Relaxed structures: ZrTiSnSe6

In a sheet of ZrTiSnSe6, every Se atom was replaced by S or Te. Each began in the structure of ZrTiSnSe6, and the atoms and the in-plane lattice relaxed within its symmetry.

A sheet of ZrTiSnSe6, relaxed in r2SCAN+rVV10 (our DFT code):
9
Lattice="3.7262 0 0 -1.8631 9.7628 0 0 0 16.2262" pbc="T T F"
Se 1.863 7.589 6.457
Se 1.863 1.208 6.702
Se 0 4.129 6.687
Zr 0 6.431 7.947
Sn 0 0.031 8.195
Ti 1.863 3.328 8.329
Se 1.863 5.444 9.648
Se 0 8.603 9.698
Se 0 2.287 9.751

A sheet of ZrTiSnSe6, relaxed in LDA (CP2K):
9
Lattice="3.6636 0 0 -1.8318 9.5848 0 0 0 16.2262" pbc="T T F"
Se 1.832 7.449 6.428
Se 1.832 1.226 6.724
Se 0 4.009 6.705
Zr 0 6.298 7.902
Sn 0 0.028 8.196
Ti 1.832 3.285 8.374
Se 1.832 5.387 9.633
Se 0 8.403 9.677
Se 0 2.255 9.775

A sheet of ZrTiSnS6, relaxed in PBEsol (our DFT code):
9
Lattice="3.5548 0 0 -1.7774 9.3186 0 0 0 16.1791" pbc="T T F"
S 1.777 7.26 6.53
S 1.777 1.178 6.806
S 0 3.904 6.803
Zr 0 6.124 7.886
Sn 0 0.031 8.182
Ti 1.777 3.174 8.357
S 1.777 5.216 9.5
S 0 8.193 9.563
S 0 2.193 9.66

A sheet of ZrTiSnS6, relaxed in r2SCAN+rVV10 (our DFT code):
9
Lattice="3.5846 0 0 -1.7923 9.3938 0 0 0 16.1791" pbc="T T F"
S 1.792 7.32 6.563
S 1.792 1.153 6.793
S 0 3.974 6.788
Zr 0 6.188 7.932
Sn 0 0.035 8.179
Ti 1.792 3.185 8.315
S 1.792 5.221 9.514
S 0 2.198 9.631
S 0 8.3 9.572

A sheet of ZrTiSnS6, relaxed in LDA (CP2K):
9
Lattice="3.5201 0 0 -1.76 9.2194 0 0 0 16.1791" pbc="T T F"
S 1.76 7.186 6.53
S 1.76 1.164 6.818
S 0 3.856 6.808
Zr 0 6.058 7.876
Sn 0 0.034 8.188
Ti 1.76 3.141 8.361
S 1.76 5.164 9.49
S 0 8.102 9.555
S 0 2.173 9.66

A sheet of ZrTiSnTe6, relaxed in PBEsol (our DFT code):
9
Lattice="3.8541 0 0 -1.9271 10.318 0 0 0 16.6479" pbc="T T F"
Te 0 4.473 6.611
Te 1.927 7.933 6.582
Te 1.927 1.397 6.71
Zr 0 6.75 8.332
Ti 1.927 3.581 8.411
Sn 1.927 10.308 8.419
Te 0 2.493 10.046
Te 1.927 5.674 10.188
Te 0 8.981 10.17

A sheet of ZrTiSnTe6, relaxed in r2SCAN+rVV10 (our DFT code):
9
Lattice="3.9173 0 0 -1.9587 10.4738 0 0 0 16.6479" pbc="T T F"
Te 0 4.541 6.641
Te 1.959 8.087 6.582
Te 1.959 1.361 6.722
Zr 0 6.878 8.316
Sn 0 0.007 8.427
Ti 1.959 3.6 8.418
Te 0 2.495 10.06
Te 1.959 5.756 10.15
Te 0 9.169 10.151

A sheet of ZrTiSnTe6, relaxed in LDA (CP2K):
9
Lattice="3.8455 0 0 -1.9227 10.2675 0 0 0 16.6479" pbc="T T F"
Te 0 4.456 6.634
Te 1.923 7.899 6.594
Te 1.923 1.368 6.717
Zr 0 6.726 8.333
Ti 1.923 3.551 8.413
Sn 1.923 10.261 8.416
Te 0 2.47 10.04
Te 1.923 5.647 10.165
Te 0 8.961 10.155

A sheet of ZrTiSnS6, held on the lattice of ZrTiSnSe6, relaxed in PBEsol (our DFT code):
9
Lattice="3.6952 0 0 -1.8476 9.6712 0 0 0 16.2262" pbc="T T F"
S 1.848 7.502 6.64
S 1.848 1.224 6.869
S 0 4.083 6.857
Zr 0 6.333 7.915
Sn 0 0.037 8.186
Ti 1.848 3.304 8.368
S 1.848 5.384 9.474
S 0 8.524 9.514
S 0 2.294 9.592

A sheet of ZrTiSnS6, held on the lattice of ZrTiSnSe6, relaxed in r2SCAN+rVV10 (our DFT code):
9
Lattice="3.7281 0 0 -1.864 9.76 0 0 0 16.2262" pbc="T T F"
S 1.864 7.576 6.67
S 0 4.156 6.843
S 1.864 1.198 6.855
Zr 0 6.409 7.955
Sn 0 0.045 8.19
Ti 1.864 3.319 8.325
S 1.864 5.396 9.484
S 0 8.642 9.524
S 0 2.299 9.569

A sheet of ZrTiSnS6, held on the lattice of ZrTiSnSe6, relaxed in LDA (CP2K):
9
Lattice="3.6677 0 0 -1.8339 9.5814 0 0 0 16.2262" pbc="T T F"
S 1.834 7.432 6.639
S 1.834 1.219 6.882
S 0 4.034 6.864
Zr 0 6.27 7.901
Sn 0 0.04 8.192
Ti 1.834 3.275 8.376
S 1.834 5.34 9.461
S 0 8.436 9.504
S 0 2.28 9.596
